Relaxed structures: NbRh

In NbRh, one Nb atom in 12 (site 2 of 2) was replaced by Ti or Hf. All runs used one cell of 24 atoms, in which the atoms and the lattice relaxed.

Ti substituting for Nb (site 2 of 2) in NbRh (Pmma), 1 in 12, relaxed in r2SCAN (doubtful: the cells may differ in a second way, such as a distortion that only some of them made, so their differences needn't come from the stated change):
24
Lattice="-0.0001 2.9136 4.7326 -0.0001 -2.9136 4.7326 13.6077 0 -0.0008" pbc="T T T"
Nb 3.505 0 0.413
Nb 12.519 0 1.203
Nb 7.81 0 1.949
Rh 3.241 -1.451 2.76
Ti 1.048 0 2.816
Rh 3.241 1.451 2.76
Rh 12.497 -1.445 3.55
Nb 5.66 0 3.543
Rh 12.497 1.445 3.55
Rh 8.068 -1.46 4.325
Nb 10.334 0 4.314
Rh 8.068 1.46 4.325
Rh 1.246 -1.451 5.131
Nb 3.517 0 5.142
Rh 1.246 1.451 5.131
Rh 5.664 -1.459 5.907
Nb 12.469 0 5.915
Rh 5.664 1.459 5.907
Rh 10.087 -1.456 6.699
Nb 7.807 0 6.685
Rh 10.087 1.456 6.699
Nb 0.998 0 7.517
Nb 5.647 0 8.27
Nb 10.371 0 9.06

Ti substituting for Nb (site 2 of 2) in NbRh (Pmma), 1 in 12, relaxed in PBEsol:
24
Lattice="0.0345 2.8269 4.7837 0.0345 -2.8269 4.7837 13.5591 0 0.0985" pbc="T T T"
Nb 3.412 0 0.285
Nb 12.405 0 1.609
Nb 7.94 0 1.654
Rh 3.36 -1.403 2.626
Rh 3.36 1.403 2.626
Ti 1.17 0 3.194
Nb 5.656 0 3.277
Rh 7.931 -1.412 4.036
Rh 12.501 -1.405 3.991
Rh 7.931 1.412 4.036
Rh 12.501 1.405 3.991
Nb 10.209 0 4.642
Nb 3.457 0 5.063
Rh 1.18 -1.413 5.592
Rh 1.18 1.413 5.592
Rh 5.698 -1.415 5.685
Rh 5.698 1.415 5.685
Nb 7.962 0 6.445
Nb 12.453 0 6.387
Rh 10.226 -1.416 7.074
Rh 10.226 1.416 7.074
Nb 1.186 0 7.972
Nb 5.66 0 8.057
Nb 10.235 0 9.399

Ti substituting for Nb (site 2 of 2) in NbRh (Pmma), 1 in 12, relaxed in HSE06 (doubtful: the cells may differ in a second way, such as a distortion that only some of them made, so their differences needn't come from the stated change):
24
Lattice="-0.0015 2.9167 4.7004 -0.0015 -2.9167 4.7004 13.5146 0 -0.0048" pbc="T T T"
Nb 3.494 0 0.404
Nb 12.448 0 1.184
Nb 7.742 0 1.948
Rh 3.191 -1.454 2.732
Rh 3.191 1.454 2.732
Ti 1.029 0 2.796
Rh 12.408 -1.447 3.514
Nb 5.623 0 3.524
Rh 12.408 1.447 3.514
Rh 8.028 -1.46 4.313
Nb 10.273 0 4.287
Rh 8.028 1.46 4.313
Rh 1.258 -1.452 5.073
Nb 3.506 0 5.1
Rh 1.258 1.452 5.073
Rh 5.619 -1.46 5.874
Nb 12.387 0 5.86
Rh 5.619 1.46 5.874
Rh 10.001 -1.458 6.651
Nb 7.741 0 6.658
Rh 10.001 1.458 6.651
Nb 0.969 0 7.45
Nb 5.608 0 8.222
Nb 10.312 0 9.006

Hf substituting for Nb (site 2 of 2) in NbRh (Pmma), 1 in 12, relaxed in r2SCAN:
24
Lattice="0.0454 2.8613 4.8278 0.0454 -2.8613 4.8278 13.7071 0 0.1292" pbc="T T T"
Nb 3.447 0 0.316
Nb 12.461 0 1.598
Nb 8.048 0 1.685
Rh 3.451 -1.43 2.672
Rh 3.451 1.43 2.672
Hf 1.178 0 3.25
Nb 5.749 0 3.309
Rh 12.601 -1.437 4.042
Rh 12.601 1.437 4.042
Rh 8.022 -1.426 4.087
Rh 8.022 1.426 4.087
Nb 10.315 0 4.694
Nb 3.571 0 5.175
Rh 1.204 -1.433 5.662
Rh 1.204 1.433 5.662
Rh 5.79 -1.436 5.751
Rh 5.79 1.436 5.751
Nb 8.055 0 6.524
Nb 12.623 0 6.462
Rh 10.345 -1.43 7.142
Rh 10.345 1.43 7.142
Nb 1.231 0 8.068
Nb 5.751 0 8.158
Nb 10.32 0 9.465

Hf substituting for Nb (site 2 of 2) in NbRh (Pmma), 1 in 12, relaxed in PBEsol:
24
Lattice="0.0347 2.8388 4.798 0.0347 -2.8388 4.798 13.6238 0 0.099" pbc="T T T"
Nb 3.415 0 0.278
Nb 7.993 0 1.648
Nb 12.388 0 1.58
Rh 3.435 -1.418 2.629
Rh 3.435 1.418 2.629
Hf 1.165 0 3.234
Nb 5.709 0 3.266
Rh 7.966 -1.416 4.037
Rh 12.51 -1.426 4.008
Rh 7.966 1.416 4.037
Rh 12.51 1.426 4.008
Nb 10.243 0 4.659
Nb 3.529 0 5.104
Rh 1.179 -1.42 5.635
Rh 1.179 1.42 5.635
Rh 5.739 -1.425 5.69
Rh 5.739 1.425 5.69
Nb 12.535 0 6.415
Nb 7.994 0 6.456
Rh 10.266 -1.418 7.089
Rh 10.266 1.418 7.089
Nb 1.213 0 8.029
Nb 5.7 0 8.083
Nb 10.245 0 9.411

Hf substituting for Nb (site 2 of 2) in NbRh (Pmma), 1 in 12, relaxed in HSE06 (doubtful: the cells may differ in a second way, such as a distortion that only some of them made, so their differences needn't come from the stated change):
24
Lattice="0.0038 2.9384 4.7128 0.0038 -2.9384 4.7128 13.5629 0 0.0095" pbc="T T T"
Nb 3.541 0 0.415
Nb 12.356 0 1.165
Nb 7.775 0 1.951
Rh 3.269 -1.493 2.751
Hf 1.045 0 2.789
Rh 3.269 1.493 2.751
Rh 12.411 -1.477 3.542
Nb 5.658 0 3.534
Rh 12.411 1.477 3.542
Rh 8.057 -1.463 4.323
Nb 10.325 0 4.334
Rh 8.057 1.463 4.323
Rh 1.285 -1.464 5.106
Nb 3.548 0 5.121
Rh 1.285 1.464 5.106
Rh 5.664 -1.467 5.891
Nb 12.462 0 5.897
Rh 5.664 1.467 5.891
Rh 10.023 -1.47 6.681
Nb 7.774 0 6.667
Rh 10.023 1.47 6.681
Nb 0.983 0 7.501
Nb 5.659 0 8.255
Nb 10.303 0 9.007
